Relaxed structures: Cd6S2SeTe3

Biaxial strain was applied to Cd6S2SeTe3 in the (001) plane. Positive strain is tensile. Indices refer to the conventional cell of the ordered crystal (Cm). The atoms and the rest of the lattice relaxed, so that the only stress is the imposed one.

Cd6S2SeTe3 (Cm), relaxed in LDA (VASP):
{"group": "Cm", "cell": {"a": 16.078, "b": 4.341, "c": 10.303, "beta": 105.62}, "sites": [["Cd", "2a", 0.0631, 0, 0.5936], ["Cd", "2a", 0.1275, 0, 0.231], ["Cd", "2a", 0.2262, 0.5, 0.9651], ["Cd", "2a", 0.2658, 0.5, 0.564], ["Cd", "2a", 0.3828, 0, 0.2657], ["Cd", "2a", 0.4362, 0, 0.8763], ["S", "2a", 0.1848, 0, 0.4847], ["S", "2a", 0.2382, 0, 0.0969], ["Se", "2a", 0.3408, 0.5, 0.8234], ["Te", "2a", 0.0195, 0.5, 0.151], ["Te", "2a", 0.0734, 0.5, 0.7621], ["Te", "2a", 0.3958, 0.5, 0.4321]]}

Cd6S2SeTe3 (Cm), -2% biaxial strain in the (001) plane, relaxed in LDA (VASP):
{"group": "Cm", "cell": {"a": 15.757, "b": 4.255, "c": 10.53, "beta": 105.25}, "sites": [["Cd", "2a", 0.0628, 0, 0.5947], ["Cd", "2a", 0.1284, 0, 0.2343], ["Cd", "2a", 0.2266, 0.5, 0.967], ["Cd", "2a", 0.266, 0.5, 0.5659], ["Cd", "2a", 0.3842, 0, 0.2664], ["Cd", "2a", 0.4367, 0, 0.8763], ["S", "2a", 0.1831, 0, 0.4814], ["S", "2a", 0.239, 0, 0.0991], ["Se", "2a", 0.3382, 0.5, 0.8195], ["Te", "2a", 0.0181, 0.5, 0.1453], ["Te", "2a", 0.0751, 0.5, 0.7635], ["Te", "2a", 0.3958, 0.5, 0.4326]]}

Cd6S2SeTe3 (Cm), -1% biaxial strain in the (001) plane, relaxed in LDA (VASP):
{"group": "Cm", "cell": {"a": 15.917, "b": 4.298, "c": 10.418, "beta": 105.44}, "sites": [["Cd", "2a", 0.0631, 0, 0.5942], ["Cd", "2a", 0.128, 0, 0.2325], ["Cd", "2a", 0.2263, 0.5, 0.9661], ["Cd", "2a", 0.2659, 0.5, 0.5649], ["Cd", "2a", 0.3836, 0, 0.2662], ["Cd", "2a", 0.4363, 0, 0.8762], ["S", "2a", 0.184, 0, 0.4829], ["S", "2a", 0.2387, 0, 0.0981], ["Se", "2a", 0.3394, 0.5, 0.8214], ["Te", "2a", 0.0187, 0.5, 0.148], ["Te", "2a", 0.0741, 0.5, 0.7628], ["Te", "2a", 0.3959, 0.5, 0.4325]]}

Cd6S2SeTe3 (Cm), +1% biaxial strain in the (001) plane, relaxed in LDA (VASP):
{"group": "Cm", "cell": {"a": 16.239, "b": 4.385, "c": 10.186, "beta": 105.81}, "sites": [["Cd", "2a", 0.0631, 0, 0.5928], ["Cd", "2a", 0.1272, 0, 0.2296], ["Cd", "2a", 0.226, 0.5, 0.964], ["Cd", "2a", 0.2657, 0.5, 0.5631], ["Cd", "2a", 0.3822, 0, 0.2651], ["Cd", "2a", 0.436, 0, 0.8766], ["S", "2a", 0.1856, 0, 0.4867], ["S", "2a", 0.2377, 0, 0.0956], ["Se", "2a", 0.3421, 0.5, 0.8256], ["Te", "2a", 0.0203, 0.5, 0.1542], ["Te", "2a", 0.0725, 0.5, 0.7612], ["Te", "2a", 0.3956, 0.5, 0.4315]]}

Cd6S2SeTe3 (Cm), +2% biaxial strain in the (001) plane, relaxed in LDA (VASP):
{"group": "Cm", "cell": {"a": 16.4, "b": 4.428, "c": 10.067, "beta": 106.01}, "sites": [["Cd", "2a", 0.0631, 0, 0.5918], ["Cd", "2a", 0.127, 0, 0.2282], ["Cd", "2a", 0.2257, 0.5, 0.9625], ["Cd", "2a", 0.2657, 0.5, 0.5625], ["Cd", "2a", 0.3812, 0, 0.2643], ["Cd", "2a", 0.436, 0, 0.8773], ["S", "2a", 0.1865, 0, 0.4888], ["S", "2a", 0.237, 0, 0.0938], ["Se", "2a", 0.3436, 0.5, 0.828], ["Te", "2a", 0.0212, 0.5, 0.158], ["Te", "2a", 0.0716, 0.5, 0.76], ["Te", "2a", 0.3953, 0.5, 0.4308]]}

Cd6S2SeTe3 (Cm), +2% biaxial strain in the (001) plane, other dimensions held, relaxed in LDA (VASP):
{"group": "Cm", "cell": {"a": 16.4, "b": 4.428, "c": 10.318, "beta": 105.91}, "sites": [["Cd", "2a", 0.0638, 0, 0.5942], ["Cd", "2a", 0.1268, 0, 0.2296], ["Cd", "2a", 0.2263, 0.5, 0.9634], ["Cd", "2a", 0.2663, 0.5, 0.562], ["Cd", "2a", 0.3816, 0, 0.2655], ["Cd", "2a", 0.4361, 0, 0.8776], ["S", "2a", 0.1852, 0, 0.4864], ["S", "2a", 0.2375, 0, 0.096], ["Se", "2a", 0.342, 0.5, 0.8244], ["Te", "2a", 0.0198, 0.5, 0.1544], ["Te", "2a", 0.0724, 0.5, 0.7615], ["Te", "2a", 0.3963, 0.5, 0.4312]]}
